Orthorhombic VCu2Sn from first principles

VCu2Sn was modelled from VMn2Sn (Ama2; itself made from Mn3Sn by substitution) by replacing Mn by Cu.

We optimised the atoms and lattice with plane-wave PBE in VASP, keeping the symmetry. For comparison we relaxed it with the machine-learned potential MACE-MPA-0.

Computing times, on virtual CPUs of a shared server
Method | k-points | One run
PBE (VASP) | 8×7×7 | 2.9 min on 6 CPUs
MACE-MPA-0 | n/a | under 1 s on 1 CPU
One run is the wall time to compute the 8-atom cell from scratch, at fixed geometry with those k-points, plus any analysis of its bands, orbitals and charges, which differs between methods.

The density of states is a broadened average over interpolated bands, and can be 20% or more from the value at the Fermi level itself. Bulk VCu2Sn was computed with parallel spins. At its relaxed geometry under PBE, one antiparallel start ends about 25 meV per magnetic atom higher, and no other order was tried.

The crystal is orthorhombic (Ama2). Its primitive cell in POSCAR format:
VCu2Sn
1.0
4.3509 0 0
0 4.8746 2.8486
0 -4.8746 2.8486
V Cu Sn
2 4 2
Direct
0.75 0.3057 0.1803
0.25 0.1803 0.3057
0.75 0.8253 0.149
0.75 0.8423 0.6953
0.25 0.6953 0.8423
0.25 0.149 0.8253
0.25 0.6771 0.325
0.75 0.325 0.6771

At 0 K, MACE-MPA-0 finds no imaginary vibration in a supercell of 64 atoms. In PBE it is unstable against its elements.

Property | PBE | MACE-MPA-0
Formation energy (eV/atom) | 0.077 | 0.065
Spin moment per atom (μB) | 0.17 | n/a
Volume per atom (Å³) | 15.10 | 14.92
Bulk modulus (GPa) | n/a | 107
Density of states at E_F (states/eV per atom) | 0.54 | n/a

It has no band gap in PBE, and the states at the Fermi level are mainly V d.